Hexagonal Pd8In3Bi from first principles

This crystal was built from Ni8In3Bi (P-6m2; itself made from Ni2In by substitution) by replacing Ni by Pd.

How was it computed?
The geometry is from PBE (Quantum ESPRESSO, 70 Ry cutoff) under symmetry constraints. Values from the machine-learned potential MACE-MPA-0 follow a separate relaxation.

Computing times, on virtual CPUs of a shared server
Method | k-points | One run
PBE (Quantum ESPRESSO) | 8×8×3 | 2.8 min on 8 CPUs
MACE-MPA-0 | n/a | under 1 s on 1 CPU
One run is the wall time to compute the 12-atom cell from scratch, at fixed geometry with those k-points, plus any analysis of its bands, orbitals and charges, which differs between methods.

A machine-learned potential finds that this structure, once disturbed, distorts and gains at least 29 meV per atom. The density of states is a broadened average over interpolated bands, and can be 20% or more from the value at the Fermi level itself.

Where are the atoms?
The crystal is hexagonal (P-6m2). Its primitive cell in extended XYZ format, in Å:
12
Lattice="4.6304 0 0 -2.3152 4.01 0 0 0 11.4181" pbc="T T T"
Pd 0 0 1.484
Pd 0 0 9.934
Pd 2.315 1.337 2.916
Pd 0 2.673 0
Pd 0 0 7.115
Pd 0 0 4.303
Pd 2.315 1.337 8.502
Pd 0 2.673 5.709
In 0 2.673 2.893
In 2.315 1.337 5.709
In 0 2.673 8.525
Bi 2.315 1.337 0

What does the calculation predict?
Method | Formation energy (eV/atom) | Volume per atom (Å³) | Bulk modulus (GPa) | Density of states within 0.4 eV of E_F (states/eV per atom)
PBE | −0.389 | 17.67 | n/a | 0.45
MACE-MPA-0 | −0.430 | 17.75 | 115 | n/a

It has no band gap in PBE, and the states at the Fermi level are mainly Pd d and In p.

What is known of its stability?
At 0 K, MACE-MPA-0 finds a vibration that is very soft or unstable.